Relaxed structures: Sn

Films of Sn with (110) faces were cut to different thicknesses. Hydrogen caps every broken bond. The in-plane lattice was held at the bulk's, and all atoms relaxed.

The (110) surface of Sn (Fd-3m), 4.7 Å film, hydrogen-capped, relaxed in LDA:
8
Lattice="4.5779 0 0 0 6.4741 0 0 0 18.2215" pbc="T T F"
H 2.289 2.26 6.608
H 0 5.833 6.608
Sn 2.289 3.263 8.011
Sn 0 4.83 8.011
Sn 0 0.026 10.211
Sn 2.289 1.593 10.211
H 2.289 2.596 11.613
H 0 5.497 11.613

The (110) surface of Sn (Fd-3m), 7.1 Å film, hydrogen-capped, relaxed in LDA:
10
Lattice="4.5779 0 0 0 6.4741 0 0 0 20.5853" pbc="T T F"
H 2.289 2.255 6.653
H 0 5.838 6.653
Sn 2.289 3.259 8.057
Sn 0 4.834 8.057
Sn 0 0.007 10.293
Sn 2.289 1.612 10.293
Sn 2.289 3.259 12.528
Sn 0 4.834 12.528
H 2.289 2.255 13.933
H 0 5.838 13.933

The (110) surface of Sn (Fd-3m), 9.5 Å film, hydrogen-capped, relaxed in LDA:
12
Lattice="4.5779 0 0 0 6.4741 0 0 0 22.9491" pbc="T T F"
H 2.289 2.255 6.693
H 0 5.837 6.693
Sn 2.289 3.259 8.099
Sn 0 4.834 8.099
Sn 0 0.004 10.341
Sn 2.289 1.615 10.341
Sn 2.289 3.241 12.608
Sn 0 4.852 12.608
Sn 0 0.022 14.85
Sn 2.289 1.597 14.85
H 2.289 2.6 16.257
H 0 5.492 16.257

The (110) surface of Sn (Fd-3m), 11.8 Å film, hydrogen-capped, relaxed in LDA:
14
Lattice="4.5779 0 0 0 6.4741 0 0 0 25.3129" pbc="T T F"
H 2.289 2.254 6.732
H 0 5.838 6.732
Sn 2.289 3.259 8.138
Sn 0 4.834 8.138
Sn 0 0.004 10.384
Sn 2.289 1.615 10.384
Sn 2.289 3.239 12.656
Sn 0 4.854 12.656
Sn 0 0.004 14.929
Sn 2.289 1.615 14.929
Sn 2.289 3.259 17.175
Sn 0 4.834 17.175
H 2.289 2.254 18.581
H 0 5.838 18.581
